Relaxed structures: WSnSe4

In WSnSe4, one Sn atom in 4 was replaced by V, In or Bi. All runs used one cell of 24 atoms, in which the atoms and the lattice relaxed.

V substituting for Sn in WSnSe4 (P-6m2), 1 in 4, spin-polarized, relaxed in PBE+D3(BJ) (VASP):
{"group": "P-6m2", "cell": {"a": 6.888, "c": 12.744}, "sites": [["Se", "2g", 0, 0, 0.1274], ["Se", "2h", "1/3", "2/3", 0.3542], ["Se", "6n", 0.2984, 0.1492, 0.3642], ["Se", "6n", 0.5002, 0.0003, 0.1279], ["Sn", "3k", 0.501, 0.002, 0.5], ["V", "1b", 0, 0, 0.5], ["W", "1c", "1/3", "2/3", 0], ["W", "3j", 0.3337, 0.1668, 0]]}

In substituting for Sn in WSnSe4 (P-6m2), 1 in 4, relaxed in PBE+D3(BJ) (VASP):
{"group": "P-6m2", "cell": {"a": 6.992, "c": 12.607}, "sites": [["In", "1b", 0, 0, 0.5], ["Se", "2g", 0, 0, 0.1278], ["Se", "2h", "1/3", "2/3", 0.3583], ["Se", "6n", 0.0001, 0.5001, 0.1278], ["Se", "6n", 0.334, 0.167, 0.3578], ["Sn", "3k", 0.5007, 0.0014, 0.5], ["W", "1c", "1/3", "2/3", 0], ["W", "3j", 0.3334, 0.1667, 0]]}

Bi substituting for Sn in WSnSe4 (P-6m2), 1 in 4, relaxed in PBE+D3(BJ) (VASP):
{"group": "P-6m2", "cell": {"a": 6.938, "c": 13.023}, "sites": [["Bi", "1b", 0, 0, 0.5], ["Se", "2g", 0, 0, 0.1245], ["Se", "2h", "1/3", "2/3", 0.3595], ["Se", "6n", 0.0003, 0.5001, 0.1243], ["Se", "6n", 0.3457, 0.1729, 0.3525], ["Sn", "3k", 0.5012, 0.0024, 0.5], ["W", "1c", "1/3", "2/3", 0], ["W", "3j", 0.3332, 0.1666, 0]]}
